Relaxed structures: NaLiCl2

One point defect at a time was put into NaLiCl2: Li vacancy; Cl vacancy (next to 4 Li and 2 Na). The perfect cell has 32 atoms. Its lattice was held, and the atoms relaxed.

NaLiCl2 (P4/mmm), relaxed in PBEsol (GPAW):
{"group": "P4/mmm", "cell": {"a": 3.796, "c": 5.365}, "sites": [["Cl", "1b", 0, 0, 0.5], ["Cl", "1c", 0.5, 0.5, 0], ["Li", "1a", 0, 0, 0], ["Na", "1d", 0.5, 0.5, 0.5]]}

A neutral Li vacancy in NaLiCl2 (P4/mmm), 32-atom cell, relaxed in PBEsol (GPAW):
31
Lattice="-5.3686 -5.3647 -5.3686 5.3686 -5.3647 -5.3686 -5.3686 -5.3647 5.3686" pbc="T T T"
Li -2.651 -10.724 -8.081
Na -2.708 -13.433 -5.372
Cl -2.654 -10.731 -5.41
Li 0 -10.727 -5.382
Cl 0 -8.051 -5.375
Na -2.707 -8.029 -5.371
Cl -2.49 -5.366 -5.355
Li 0.002 -5.37 -5.371
Cl 2.489 -5.365 -5.365
Cl -0.006 -10.73 -2.892
Na -5.369 -13.433 -2.713
Cl -2.685 -13.395 -2.688
Cl -5.378 -10.731 -2.656
Cl -2.684 -8.071 -2.688
Na 0 -8.069 -2.667
Na -5.369 -8.028 -2.715
Li -2.72 -5.365 -2.723
Cl -0.002 -5.366 -2.709
Li -2.641 -10.729 -2.627
Cl -5.357 -5.366 -2.503
Na -2.662 -8.068 -0.003
Cl -5.369 -8.047 -0.007
Cl -0.001 -7.786 -0.005
Cl -2.707 -5.366 -0.016
Li -0.001 -5.368 -0.016
Cl 0.002 -2.951 -0.006
Na -2.66 -2.663 -0.003
Na -5.369 -8.027 2.702
Cl -2.685 -8.04 2.681
Li -2.716 -5.36 2.714
Cl -2.684 -2.703 2.681

A neutral Cl vacancy (next to 4 Li and 2 Na) in NaLiCl2 (P4/mmm), 32-atom cell, spin-polarized, relaxed in PBEsol (GPAW):
31
Lattice="-5.3686 -5.3647 -5.3686 5.3686 -5.3647 -5.3686 -5.3686 -5.3647 5.3686" pbc="T T T"
Cl -0.108 -10.726 -7.971
Na -0.014 -8.042 -8.046
Li -2.709 -10.676 -7.87
Cl -5.377 -13.467 -5.357
Li -5.188 -10.738 -5.361
Li -0.098 -10.69 -5.361
Cl -5.376 -7.973 -5.356
Cl -0.014 -7.953 -5.361
Na 2.677 -8.045 -5.354
Na -2.696 -7.71 -5.356
Li 5.19 -5.37 -5.369
Cl -2.658 -10.72 -5.33
Cl -5.279 -10.728 -2.763
Li -2.693 -10.7 -2.761
Cl -0.077 -10.727 -2.741
Cl -8.068 -8.136 -2.667
Na -5.388 -8.044 -2.674
Cl -2.696 -7.95 -2.674
Na -0.012 -8.031 -2.675
Cl -2.7 -2.788 -2.673
Na -0.021 -2.691 -2.677
Li -2.751 -5.358 -2.489
Cl 0.103 -5.362 -2.536
Li -5.194 -10.722 -0.093
Cl -2.684 -10.727 -0.054
Na -8.062 -8.359 0.014
Cl -5.381 -8.161 0.008
Na -2.694 -8.043 0.013
Cl -2.787 -5.363 0.022
Li -2.79 -5.35 2.523
Cl -2.7 -7.99 2.7
